Relaxed structures: Ni2Ge

Films of Ni2Ge with (10-10) faces were cut to different thicknesses. Each has the bulk's composition, and bare surfaces. The in-plane lattice was held at the bulk's, and all atoms relaxed.

The (10-10) surface of Ni2Ge (P63/mmc), 3.5 Å film, relaxed in PBE (VASP):
6
Lattice="4.031 0 0 0 5.0948 0 0 0 15.3273" pbc="T T F"
Ge 0 1.274 6.477
Ni 0 3.821 6.578
Ni 2.016 0 7.664
Ni 2.016 2.547 7.664
Ni 0 1.274 8.749
Ge 0 3.821 8.851

The (10-10) surface of Ni2Ge (P63/mmc), 7.0 Å film, relaxed in PBE (VASP):
12
Lattice="4.031 0 0 0 5.0948 0 0 0 18.8183" pbc="T T F"
Ge 0 1.274 6.489
Ni 0 3.821 6.574
Ni 2.016 0.01 7.623
Ni 2.016 2.537 7.623
Ge 0 3.821 8.834
Ni 0 1.274 8.85
Ge 2.016 1.274 9.985
Ni 2.016 3.821 9.968
Ni 0 2.558 11.195
Ni 0 5.085 11.195
Ni 2.016 1.274 12.245
Ge 2.016 3.821 12.329

The (10-10) surface of Ni2Ge (P63/mmc), 10.5 Å film, relaxed in PBE (VASP):
18
Lattice="4.031 0 0 0 5.0948 0 0 0 22.3093" pbc="T T F"
Ge 0 1.274 6.461
Ni 0 3.821 6.565
Ni 2.016 0.009 7.646
Ni 2.016 2.539 7.646
Ni 0 1.274 8.837
Ge 0 3.821 8.821
Ge 2.016 1.274 9.958
Ni 2.016 3.821 10.025
Ni 0 0 11.155
Ni 0 2.547 11.155
Ni 2.016 1.274 12.284
Ge 2.016 3.821 12.351
Ge 0 1.274 13.488
Ni 0 3.821 13.472
Ni 2.016 2.556 14.663
Ni 2.016 5.086 14.663
Ni 0 1.274 15.744
Ge 0 3.821 15.849

The (10-10) surface of Ni2Ge (P63/mmc), 14.0 Å film, relaxed in PBE (VASP):
24
Lattice="4.031 0 0 0 5.0948 0 0 0 25.8003" pbc="T T F"
Ge 0 1.274 6.482
Ni 0 3.821 6.56
Ni 2.016 0.008 7.649
Ni 2.016 2.54 7.649
Ge 0 3.821 8.817
Ni 0 1.274 8.854
Ge 2.016 1.274 9.967
Ni 2.016 3.821 10.007
Ni 0 2.551 11.175
Ni 0 5.091 11.175
Ni 2.016 1.274 12.297
Ge 2.016 3.821 12.326
Ge 0 1.274 13.475
Ni 0 3.821 13.503
Ni 2.016 0.004 14.626
Ni 2.016 2.544 14.626
Ni 0 1.274 15.793
Ge 0 3.821 15.834
Ni 2.016 3.821 16.947
Ge 2.016 1.274 16.984
Ni 0 2.555 18.151
Ni 0 5.087 18.151
Ni 2.016 1.274 19.241
Ge 2.016 3.821 19.318
